Relaxed structures: Cu3AsSe4

The amount of V in Cu3AsSe4 was varied, by putting it in place of one Cu atom (site 2 of 2) in cells of 40 and 16 atoms. In each cell the atoms and the lattice relaxed.

Cu3AsSe4 (I-42m), relaxed in LDA (CP2K):
{"group": "I-42m", "cell": {"a": 5.511, "c": 10.924}, "sites": [["As", "2b", 0, 0, 0.5], ["Cu", "2a", 0, 0, 0], ["Cu", "4d", 0, 0.5, 0.25], ["Se", "8i", 0.2416, 0.2416, 0.8696]]}

V substituting for Cu (site 2 of 2) in Cu3AsSe4 (I-42m), 6.67% V, relaxed in r2SCAN (our DFT code):
{"group": "I-4", "cell": {"a": 12.461, "c": 11.229}, "sites": [["As", "2d", 0, 0.5, 0.75], ["As", "8g", 0.0993, 0.7995, 0.2465], ["Cu", "2a", 0, 0, 0], ["Cu", "2c", 0, 0.5, 0.25], ["Cu", "8g", 0.0891, 0.3051, 0.5002], ["Cu", "8g", 0.1021, 0.3022, 0.9928], ["Cu", "8g", 0.1144, 0.8008, 0.7553], ["Se", "8g", 0.021, 0.1539, 0.6105], ["Se", "8g", 0.052, 0.1541, 0.1163], ["Se", "8g", 0.0527, 0.6521, 0.8761], ["Se", "8g", 0.0537, 0.6434, 0.3728], ["Se", "8g", 0.2435, 0.2563, 0.3835], ["V", "2b", 0, 0, 0.5]]}

V substituting for Cu (site 2 of 2) in Cu3AsSe4 (I-42m), 6.67% V, relaxed in PBEsol (our DFT code):
{"group": "I-4", "cell": {"a": 12.372, "c": 11.116}, "sites": [["As", "2d", 0, 0.5, 0.75], ["As", "8g", 0.1001, 0.8005, 0.2478], ["Cu", "2a", 0, 0, 0], ["Cu", "2c", 0, 0.5, 0.25], ["Cu", "8g", 0.0908, 0.3043, 0.4997], ["Cu", "8g", 0.1012, 0.3021, 0.9935], ["Cu", "8g", 0.1133, 0.8006, 0.7555], ["Se", "8g", 0.0235, 0.1543, 0.6118], ["Se", "8g", 0.0528, 0.6427, 0.3749], ["Se", "8g", 0.0532, 0.1529, 0.1156], ["Se", "8g", 0.0535, 0.654, 0.8777], ["Se", "8g", 0.2441, 0.2531, 0.3842], ["V", "2b", 0, 0, 0.5]]}

V substituting for Cu (site 2 of 2) in Cu3AsSe4 (I-42m), 6.67% V, relaxed in HSE06 (our DFT code) (doubtful: the run may have ended in a false, metastable or unconverged electronic or spin state):
{"group": "I-4", "cell": {"a": 12.519, "c": 11.239}, "sites": [["As", "2d", 0, 0.5, 0.75], ["As", "8g", 0.0985, 0.7974, 0.2467], ["Cu", "2a", 0, 0, 0], ["Cu", "2c", 0, 0.5, 0.25], ["Cu", "8g", 0.0901, 0.3026, 0.4994], ["Cu", "8g", 0.0998, 0.3028, 0.9935], ["Cu", "8g", 0.1139, 0.8017, 0.7528], ["Se", "8g", 0.0317, 0.1477, 0.6154], ["Se", "8g", 0.0481, 0.1547, 0.1199], ["Se", "8g", 0.053, 0.6475, 0.8727], ["Se", "8g", 0.0535, 0.6468, 0.372], ["Se", "8g", 0.2422, 0.7471, 0.1174], ["V", "2b", 0, 0, 0.5]]}

V substituting for Cu (site 2 of 2) in Cu3AsSe4 (I-42m), 6.67% V, relaxed in HISS (our DFT code) (doubtful: the run may have ended in a false, metastable or unconverged electronic or spin state):
{"group": "I-4", "cell": {"a": 12.483, "c": 11.134}, "sites": [["As", "2d", 0, 0.5, 0.75], ["As", "8g", 0.0983, 0.7956, 0.2468], ["Cu", "2a", 0, 0, 0], ["Cu", "2c", 0, 0.5, 0.25], ["Cu", "8g", 0.0936, 0.298, 0.4998], ["Cu", "8g", 0.098, 0.3029, 0.996], ["Cu", "8g", 0.1104, 0.8013, 0.7535], ["Se", "8g", 0.0425, 0.1454, 0.6248], ["Se", "8g", 0.0466, 0.1539, 0.1211], ["Se", "8g", 0.0515, 0.6491, 0.374], ["Se", "8g", 0.053, 0.6453, 0.8728], ["Se", "8g", 0.2449, 0.75, 0.12], ["V", "2b", 0, 0, 0.5]]}

V substituting for Cu (site 2 of 2) in Cu3AsSe4 (I-42m), 6.67% V, relaxed in LDA (CP2K):
{"group": "I-4", "cell": {"a": 12.32, "c": 11.061}, "sites": [["As", "2d", 0, 0.5, 0.75], ["As", "8g", 0.1007, 0.8006, 0.2483], ["Cu", "2a", 0, 0, 0], ["Cu", "2c", 0, 0.5, 0.25], ["Cu", "8g", 0.0914, 0.3035, 0.4996], ["Cu", "8g", 0.1008, 0.3018, 0.9943], ["Cu", "8g", 0.1124, 0.8005, 0.7549], ["Se", "8g", 0.0249, 0.1536, 0.6124], ["Se", "8g", 0.0526, 0.6429, 0.3753], ["Se", "8g", 0.0531, 0.1523, 0.1162], ["Se", "8g", 0.0537, 0.6544, 0.8781], ["Se", "8g", 0.2445, 0.2519, 0.3844], ["V", "2b", 0, 0, 0.5]]}

V substituting for Cu (site 2 of 2) in Cu3AsSe4 (I-42m), 16.7% V, relaxed in r2SCAN (our DFT code):
16
Lattice="-2.7814 2.8763 5.6461 2.7814 -2.8763 5.6461 5.4807 5.6733 0" pbc="T T T"
Cu 5.501 2.817 2.943
Cu 2.72 5.693 2.879
Se 1.505 1.482 4.065
Se 4.065 4.219 4.229
Cu 2.724 -2.794 5.642
Cu 2.798 2.754 5.642
As 5.429 5.627 5.646
As 0.011 5.759 5.646
Se 4.192 1.419 7.049
Se 6.81 4.214 7.049
Se -1.586 1.654 7.246
Se 1.545 4.059 7.246
Cu 2.761 -0.02 8.33
V -0.021 2.856 8.431
Se 1.235 1.355 9.711
Se 4.156 4.291 9.875

V substituting for Cu (site 2 of 2) in Cu3AsSe4 (I-42m), 16.7% V, relaxed in PBEsol (our DFT code):
16
Lattice="-2.7561 2.8293 5.5848 2.7561 -2.8293 5.5848 5.48 5.628 0" pbc="T T T"
Cu 5.488 2.806 2.911
Cu 2.732 5.636 2.852
Se 1.515 1.491 4.011
Se 4.058 4.183 4.183
Cu 2.695 -2.751 5.58
Cu 2.801 2.735 5.58
As 5.442 5.61 5.587
As 0.022 5.661 5.587
Se 4.167 1.433 7.005
Se 6.809 4.179 7.005
Se 1.555 4.05 7.147
Se 3.909 7.222 7.147
Cu 2.748 -0.008 8.244
V -0.008 2.822 8.32
Se 1.225 1.323 9.596
Se 4.162 4.259 9.768

V substituting for Cu (site 2 of 2) in Cu3AsSe4 (I-42m), 16.7% V, relaxed in HSE06 (our DFT code):
16
Lattice="-2.8026 2.9889 5.6872 2.8026 -2.9889 5.6872 5.3338 5.7128 0" pbc="T T T"
V 2.735 -0.066 2.899
Cu 5.402 2.79 3.001
Se 1.379 1.392 4.169
Se 3.952 4.266 4.205
Cu 2.735 -2.898 5.664
Cu 2.735 2.765 5.664
As 5.243 5.624 5.684
As -0.045 5.934 5.684
Se 4.133 1.348 7.011
Se 6.67 4.232 7.011
Se -1.564 1.809 7.361
Se 1.429 4.036 7.361
Cu 2.735 -0.066 8.38
Cu 5.402 2.79 8.529
Se 1.288 1.465 9.856
Se 4.049 4.304 9.892

V substituting for Cu (site 2 of 2) in Cu3AsSe4 (I-42m), 16.7% V, relaxed in HISS (our DFT code):
16
Lattice="-2.7869 2.995 5.683 2.7869 -2.995 5.683 5.2669 5.6901 0" pbc="T T T"
V 2.71 -0.075 2.93
Cu 5.344 2.77 3.002
Se 1.305 1.359 4.2
Se 3.892 4.244 4.186
Cu 2.73 -2.895 5.655
Cu 2.69 2.745 5.655
As 5.149 5.584 5.674
As -0.035 5.946 5.674
Se 4.097 1.319 6.976
Se 6.59 4.221 6.976
Se -1.539 1.831 7.369
Se 1.386 4.009 7.369
Cu 2.71 -0.075 8.377
Cu 5.344 2.77 8.499
Se 1.328 1.486 9.883
Se 4.009 4.291 9.869

V substituting for Cu (site 2 of 2) in Cu3AsSe4 (I-42m), 16.7% V, relaxed in LDA (CP2K):
16
Lattice="-2.746 2.8066 5.5604 2.746 -2.8066 5.5604 5.4608 5.5839 0" pbc="T T T"
Cu 2.723 5.591 2.84
Cu 5.469 2.785 2.89
Se 1.507 1.48 3.996
Se 4.046 4.15 4.162
Cu 2.686 -2.734 5.557
Cu 2.79 2.719 5.557
As 0.016 5.608 5.564
As 5.429 5.574 5.564
Se 4.144 1.427 6.98
Se 6.793 4.142 6.98
Se 1.538 4.024 7.107
Se 3.907 7.159 7.107
Cu 2.738 -0.007 8.216
V -0.008 2.799 8.287
Se 1.224 1.312 9.557
Se 4.146 4.226 9.723
